Zr3Ti3NbN7 (R3m)

The starting structure is that of TiN (Fm-3m), with 1/7 of the Ti replaced by Nb and 3/7 of the Ti replaced by Zr in one ordered arrangement.

How was it computed?
The geometry is from r2SCAN (our DFT code, 500 eV cutoff) under symmetry constraints. Values from the machine-learned potential MACE-MPA-0 follow a separate relaxation.

Computing times, on virtual CPUs of a shared AMD EPYC server
Method | k-points | One run
r2SCAN (our DFT code) | 12×12×12 | 1.9 min on 4 CPUs
r2SCAN (VASP) | 12×12×12 | not given
r2SCAN+SOC (our DFT code) | 12×12×12 | 5.6 min on 6 CPUs
MACE-MPA-0 | n/a | under 1 s on 1 CPU
One run is the wall time to compute the 14-atom cell from scratch, at fixed geometry with those k-points, plus any analysis of its bands, orbitals and charges, which differs between methods.

The density of states is a broadened average over interpolated bands, and can be 20% or more from the value at the Fermi level itself. The k-mesh alone can make changes of about 3% in the density of states, so its trend here is hardly resolved.

Where are the atoms?
The crystal is trigonal (R3m). Its primitive cell in POSCAR format:
Zr3Ti3NbN7
1.0
-1.5602 2.7023 0
1.5602 2.7023 0
-1.5602 -0.9008 -17.877
N Ti Zr Nb
7 3 3 1
Direct
0.6448 0.7103 0.0655
0.9271 0.1458 0.2187
0.2095 0.581 0.3715
0.4989 0.0021 0.5032
0.784 0.4319 0.6479
0.0734 0.8532 0.7798
0.3624 0.2753 0.9129
0.8539 0.2922 0.4383
0.4287 0.1426 0.7139
0.7176 0.5648 0.8472
0.0035 0.9929 0.9894
0.2859 0.4281 0.1422
0.5685 0.863 0.2945
0.1416 0.7167 0.5751

What is known of its stability?
At 0 K, PBEsol in our DFT code finds no imaginary vibration at the zone centre.

What does the calculation predict?
Method | Formation energy (eV/atom) | Bulk modulus (GPa) | Density of states within 0.4 eV of E_F (states/eV per atom)
r2SCAN | −1.787 | n/a | 0.39
MACE-MPA-0 | −1.618 | 264 | n/a